Dy2NiAl12 (P4/nbm)

The starting structure is that of Ce2NiGa12 (P4/nbm), with Ce replaced by Dy, and Ga replaced by Al.

Method
VASP relaxed the atoms and the lattice in PBE, with PBE PAW potentials (Al, Ni_pv, Dy_3), a 520 eV cutoff, Gaussian smearing of 0.1 eV and 5×5×2 k-points along the computed cell's own vectors. The spins are collinear and spin–orbit coupling is left out, so no moment has an orbital part. An atom's moment is the part within a sphere round it, so the atoms' moments needn't add up to the cell's.

Computing times, on virtual CPUs of a shared server
Method | k-points | Work | Runs | Total CPU time
PBE (VASP) | 5×5×2 | 1 cell of 30 atoms, relaxed | 4 | 1.8 h
A total includes any relaxation, mostly from another method's geometry, and further runs for band edges, spin states, other properties or references, whose cells and meshes can differ.

The 4f electrons of Dy are frozen in the core, as in Dy³⁺, so no computed moment includes theirs. By Hund's rules the free ion has 10 μB, from spin and orbit together, and a crystal's field can lower that. The PBE formation energy is against the pure elements, each relaxed by the same method, and has no fitted corrections. In a test on known compounds, such values lay typically 0.05 eV per atom from measured enthalpies, and over 0.18 in one case of ten. It doesn't show whether the crystal is stable against other compounds.

Structure
The crystal is tetragonal (P4/nbm). Its 30-atom cell in extended XYZ format, in Å:
30
Lattice="5.8934 0 0 0 5.8934 0 0 0 16.1184" pbc="T T T"
Al 3.938 0.992 6.938
Al 0.992 3.938 9.18
Al 0 0 5.454
Al 4.418 4.422 1.337
Al 4.418 1.471 14.782
Al 4.422 1.475 1.337
Al 1.471 1.475 14.782
Al 2.947 2.947 13.145
Al 4.902 1.955 9.18
Al 1.475 4.422 14.782
Al 0 0 13.145
Al 4.902 3.938 6.938
Al 1.955 4.902 6.938
Al 2.947 2.947 5.454
Al 2.947 2.947 2.973
Al 1.471 4.418 1.337
Al 3.938 4.902 9.18
Al 4.422 4.418 14.782
Al 1.955 0.992 9.18
Al 1.475 1.471 1.337
Al 2.947 2.947 10.664
Al 0.992 1.955 6.938
Al 0 0 2.973
Al 0 0 10.664
Ni 0 2.947 0
Ni 2.947 0 0
Dy 0 2.947 12.105
Dy 0 2.947 4.014
Dy 2.947 0 4.014
Dy 2.947 0 12.105

Spin moments in μB, without the 4f electrons of Dy, in the same order of atoms:
PBE: 0.00 0.00 0.00 0.00 0.00 0.00 0.00 0.00 0.00 0.00 0.00 0.00 0.00 0.00 0.00 0.00 0.00 0.00 0.00 0.00 0.00 0.00 0.00 0.00 0.00 0.00 0.00 0.00 0.00 0.00

Results
Property | Method and value
Net spin moment of the 30-atom cell, without the 4f electrons of Dy | PBE gives 0.00 μB
Formation energy | PBE gives −0.288 eV/atom
Volume | PBE gives 18.66 Å³ per atom

In PBE the state given has no atom with a moment of 0.1 μB or more, and no gap or one of under 0.1 eV. Its spins started with sizes of 1.5 μB on Ni. The crystal was first relaxed from a start with parallel spins, and one other pattern of signs was then tried at that geometry. That ended with much the same moments as the first. An order that wasn't tried may lie lower. The relaxation kept the symmetry of the atoms and their starting spins. Any distortions of under 0.02 Å were then averaged out.